Cd2ZnI6 (P-3m1)

Cd2ZnI6 was modelled from Cd2ZnCl6 (P-3m1; itself made from CdCl2 by substitution) by replacing Cl by I.

Method
Quantum ESPRESSO relaxed the cell in PBE+D3(BJ), with GBRV 1.5 ultrasoft PBE pseudopotentials, cutoffs of 45 Ry for the orbitals and 360 Ry for the density, and Gaussian smearing of 0.02 eV. That geometry also served for the hybrid HSE06@PBE (GPAW). A copy was also relaxed with the machine-learned potential PET-OMAD-S+D3(BJ).

Computing times, on virtual CPUs of a shared server
Method | k-points | One run
PBE+D3(BJ) (Quantum ESPRESSO) | 6×6×1 | not given
GLLB-SC (GPAW) | 6×6×1 | 55 s on 2 CPUs
HSE06@PBE (GPAW) | 4×4×1 | 93 s on 2 CPUs
PET-OMAD-S+D3(BJ) | n/a | under 1 s on 1 CPU
One run is the wall time to compute the 9-atom cell from scratch, at fixed geometry with those k-points, plus any analysis of its bands, orbitals and charges, which differs between methods.

Spin-orbit coupling is left out of the properties listed below, though the crystal holds I. The formation energy's elemental references include the I2 molecule.

Structure
The crystal is trigonal (P-3m1). Its primitive cell in fractional coordinates:
a, b, c = 4.168, 4.168, 20.469 Å; α, β, γ = 90°, 90°, 120°
I 0.6667 0.3333 0.5774
I 0.6667 0.3333 0.0832
I 0.3333 0.6667 0.9168
I 0.3333 0.6667 0.4226
I 0 0 0.2558
I 0 0 0.7442
Zn 0 0 0.5
Cd 0.6667 0.3333 0.8306
Cd 0.3333 0.6667 0.1694

Properties
Method | Band gap (eV) | Formation energy (eV/atom) | Volume per atom (Å³) | Bulk modulus (GPa)
PBE+D3(BJ) | 1.76 | −0.822 | 34.22 | n/a
HSE06@PBE | 2.56 | n/a | n/a | n/a
PET-OMAD-S+D3(BJ) | n/a | −0.850 | 31.11 | 25

In PBE+D3(BJ) the gap is indirect; the valence edge is mainly I p; the conduction edge is mainly Zn s and I p.

Stability
At 0 K, PBE+D3(BJ) in the program GPAW finds no imaginary vibration at the zone centre.